Relaxed structures: Al3N2As

In Al3N2As, one As atom in 5 was replaced by S, Ge or Te. All runs used one cell of 30 atoms, in which the atoms and the lattice relaxed.

S substituting for As in Al3N2As (Cm), 1 in 5, relaxed in PBE (VASP):
30
Lattice="-5.0419 -5.1413 2.3694 -5.0419 5.1413 2.3694 -6.7226 0 -4.7391" pbc="T T T"
S -6.722 0 -3.577
Al -11.741 0 -1.882
Al -8.371 0 -1.903
Al -5.067 0 -1.907
N -11.764 -1.858 -1.191
N -8.373 -1.804 -1.207
N -5.05 -1.803 -1.211
N -8.373 1.804 -1.207
N -5.05 1.803 -1.211
N -11.764 1.858 -1.191
Al -13.451 -2.002 -0.207
Al -10.069 -2.002 -0.214
Al -6.711 -2.015 -0.19
Al -13.451 2.002 -0.207
Al -10.069 2.002 -0.214
Al -6.711 2.015 -0.19
As -13.503 0 1.134
As -10.11 0 1.124
As -6.683 0 1.145
N -6.717 -3.352 1.202
As -3.317 0 1.162
N -6.717 3.352 1.202
Al -5.048 -3.155 2.167
Al -8.417 -3.137 2.178
Al -8.417 3.137 2.178
Al -5.048 3.155 2.167
Al -11.8 0 2.807
Al -8.399 0 2.786
N -8.431 -1.79 3.558
N -8.431 1.79 3.558

Ge substituting for As in Al3N2As (Cm), 1 in 5, relaxed in PBE (VASP):
30
Lattice="-4.8294 -5.2092 2.4416 -4.8294 5.2092 2.4416 -6.4414 0 -4.8873" pbc="T T T"
Ge -6.397 0 -3.83
Al -11.166 0 -1.978
Al -7.857 0 -1.764
Al -5.01 0 -1.735
N -11.266 -1.81 -1.264
N -11.266 1.81 -1.264
N -8.045 -1.876 -1.234
N -4.823 -1.862 -1.211
N -8.045 1.876 -1.234
N -4.823 1.862 -1.211
Al -9.663 -2.067 -0.201
Al -6.441 -2.072 -0.188
Al -12.889 -2.036 -0.219
Al -12.889 2.036 -0.219
Al -9.663 2.067 -0.201
Al -6.441 2.072 -0.188
As -9.761 0 1.125
As -6.369 0 1.136
N -6.457 -3.385 1.171
As -13.178 0 1.158
As -2.933 0 1.173
N -6.457 3.385 1.171
Al -8.034 -3.17 2.244
Al -4.832 -3.148 2.218
Al -4.832 3.148 2.218
Al -8.034 3.17 2.244
Al -11.372 0 2.914
Al -8.077 0 2.899
N -8.046 -1.846 3.6
N -8.046 1.846 3.6

Te substituting for As in Al3N2As (Cm), 1 in 5, relaxed in PBE (VASP):
30
Lattice="-4.9074 -5.2569 2.4317 -4.9074 5.2569 2.4317 -6.5422 0 -4.861" pbc="T T T"
Te -6.567 0 -3.603
Al -11.236 0 -1.831
Al -8.55 0 -1.754
Al -4.641 0 -1.683
N -4.909 -1.905 -1.263
N -4.909 1.905 -1.263
N -11.472 -1.881 -1.244
N -8.185 -1.87 -1.235
N -11.472 1.881 -1.244
N -8.185 1.87 -1.235
Al -13.086 -2.069 -0.197
Al -9.836 -2.023 -0.204
Al -6.538 -2.03 -0.234
Al -9.836 2.023 -0.204
Al -6.538 2.03 -0.234
Al -13.086 2.069 -0.197
As -3.277 0 0.858
As -13.08 0 1.115
N -6.531 -3.336 1.16
As -9.857 0 1.214
As -6.443 0 1.198
N -6.531 3.336 1.16
Al -8.166 -3.107 2.165
Al -4.916 -3.083 2.152
Al -8.166 3.107 2.165
Al -4.916 3.083 2.152
Al -8.175 0 2.947
Al -11.531 0 3.061
N -8.177 -1.856 3.626
N -8.177 1.856 3.626
